Tetragonal Ba3Co2O6 from first principles

Ba3Co2O6 was built from Ba3Ni2O6 (I4/mmm) by replacing Ni by Co.

VASP relaxed the cell in r2SCAN, with PBE PAW potentials (O, Co, Ba_sv_GW), a 520 eV cutoff, Gaussian smearing of 0.1 eV. That geometry also served for the hybrid HSE06 (VASP). A copy was also relaxed with PBEsol (Quantum ESPRESSO).

Computing times, on virtual CPUs of a shared Intel Xeon server
Method | k-points | One run
r2SCAN (VASP) | 8×8×8 | not given
PBEsol (Quantum ESPRESSO) | 8×8×8 | 2.3 min on 16 CPUs
OFR2 (VASP) | 8×8×8 | not given
HSE06 (VASP) | 5×5×5 | not given
PBEsol+DMFT (w2dynamics) | 10×10×10 | not given
One run is the wall time to compute the 11-atom cell from scratch, at fixed geometry with those k-points, plus any analysis of its bands, orbitals and charges, which differs between methods. DMFT's k-points and times are for primitive cells, which can have fewer atoms, and one run covers its bands and all the iterations of its loop.

A machine-learned potential finds that this structure, once disturbed, distorts and gains at least 55 meV per atom. r2SCAN tends to overstate a metal's moments. The density of states is a broadened average over interpolated bands, and can be 20% or more from the value at the Fermi level itself. The spins were started parallel, and another order may lie lower.

The crystal is tetragonal (I4/mmm). Its primitive cell in POSCAR format:
Ba3Co2O6
1.0
0 -3.9019 0
0 0 -3.9019
10.8445 -1.951 1.951
O Co Ba
6 2 3
Direct
0.309 0.691 0.3821
0.691 0.309 0.6179
0.5874 0.9126 0.8252
0.4126 0.0874 0.1748
0.0874 0.4126 0.8252
0.9126 0.5874 0.1748
0.4003 0.5997 0.1994
0.5997 0.4003 0.8006
0 0 0
0.1826 0.8174 0.6347
0.8174 0.1826 0.3653

At 0 K, the machine-learned potential MACE-MPA-0 finds it unstable, with imaginary vibration at the zone centre (down to 101i cm⁻¹).

Formation energy (eV/atom): r2SCAN gives −2.168, PBEsol gives −1.950
Spin moment per atom (μB): r2SCAN gives 0.61, HSE06 gives 0.67, PBEsol gives 0.58
Volume per atom (Å³): r2SCAN gives 15.01, PBEsol gives 14.65
Density of states within 0.4 eV of E_F (states/eV per atom): r2SCAN gives 0.56, PBEsol gives 0.65

It has no band gap in r2SCAN, and the states at the Fermi level are mainly Co d and O p. In VASP, PBEsol gives a density of states within 0.4 eV of E_F of 0.71 states/eV per atom (while in Quantum ESPRESSO it gives 0.65 states/eV per atom). Dynamical mean-field theory (PBEsol+DMFT in w2dynamics; U = 8.1 eV and J = 0.88 eV on Co d; a static U of 8 eV on O p) describes the paramagnet at 600 K. Such results depend on U and J, and a gap is typically 0.6 eV off. The paramagnet is an insulator, whose states are 50% Co d just below the gap and 81% just above. It has a gap of about 1.6 eV and unscreened d moments of up to 3.7 μB.